Relaxed structures: TiSe2

In TiSe2, a fraction x of the Se atoms was replaced by S. Every composition used one cell of 9 atoms with 6 of these sites, and the atoms and the lattice relaxed.

Ti3Se5S (P31m), relaxed in rVV10 (our DFT code):
{"group": "P31m", "cell": {"a": 6.155, "c": 6.039}, "sites": [["S", "1a", 0, 0, 0.2313], ["Se", "2b", "1/3", "2/3", 0.2602], ["Se", "3c", 0, 0.6643, 0.744], ["Ti", "3c", 0, 0.3281, 0.0055]]}

Ti3Se5S (P31m), relaxed in HSE06+D3(BJ) (our DFT code):
{"group": "P31m", "cell": {"a": 5.979, "c": 5.778}, "sites": [["S", "1a", 0, 0, 0.2399], ["Se", "2b", "1/3", "2/3", 0.2669], ["Se", "3c", 0, 0.665, 0.7374], ["Ti", "3c", 0, 0.3291, 0.0047]]}

Ti3Se2S4 (C2/m), relaxed in rVV10 (our DFT code):
{"group": "C2/m", "cell": {"a": 6.035, "b": 10.45, "c": 5.882, "beta": 90.82}, "sites": [["S", "8j", 0.1713, 0.1654, 0.2394], ["Se", "4i", 0.1683, 0.5, 0.2694], ["Ti", "2a", 0, 0, 0], ["Ti", "4g", 0, 0.3285, 0]]}

Ti3Se2S4 (C2/m), relaxed in vdW-DF3-opt2 (Quantum ESPRESSO):
{"group": "C2/m", "cell": {"a": 5.93, "b": 10.268, "c": 5.796, "beta": 90.68}, "sites": [["S", "8j", 0.1706, 0.1655, 0.2437], ["Se", "4i", 0.168, 0.5, 0.272], ["Ti", "2a", 0, 0, 0], ["Ti", "4g", 0, 0.3288, 0]]}

Ti3Se2S4 (C2/m), relaxed in LDA (GPAW):
{"group": "C2/m", "cell": {"a": 5.814, "b": 10.062, "c": 5.585, "beta": 90.61}, "sites": [["S", "8j", 0.1706, 0.1654, 0.2526], ["Se", "4i", 0.1676, 0.5, 0.2802], ["Ti", "2a", 0, 0, 0], ["Ti", "4g", 0, 0.3287, 0]]}

Ti3Se2S4 (C2/m), relaxed in HSE06+D3(BJ) (our DFT code):
{"group": "C2/m", "cell": {"a": 5.88, "b": 10.182, "c": 5.64, "beta": 90.62}, "sites": [["S", "8j", 0.1701, 0.1657, 0.2466], ["Se", "4i", 0.1679, 0.5, 0.2744], ["Ti", "2a", 0, 0, 0], ["Ti", "4g", 0, 0.3294, 0]]}

Ti3SeS5 (P31m), relaxed in rVV10 (our DFT code):
{"group": "P31m", "cell": {"a": 5.995, "c": 5.811}, "sites": [["S", "2b", "1/3", "2/3", 0.7585], ["S", "3c", 0, 0.3307, 0.246], ["Se", "1a", 0, 0, 0.7285], ["Ti", "3c", 0, 0.6619, 0.0055]]}

Ti3SeS5 (P31m), relaxed in HSE06+D3(BJ) (our DFT code):
{"group": "P31m", "cell": {"a": 5.844, "c": 5.575}, "sites": [["S", "2b", "1/3", "2/3", 0.7516], ["S", "3c", 0, 0.3313, 0.2531], ["Se", "1a", 0, 0, 0.7238], ["Ti", "3c", 0, 0.6627, 0.0046]]}
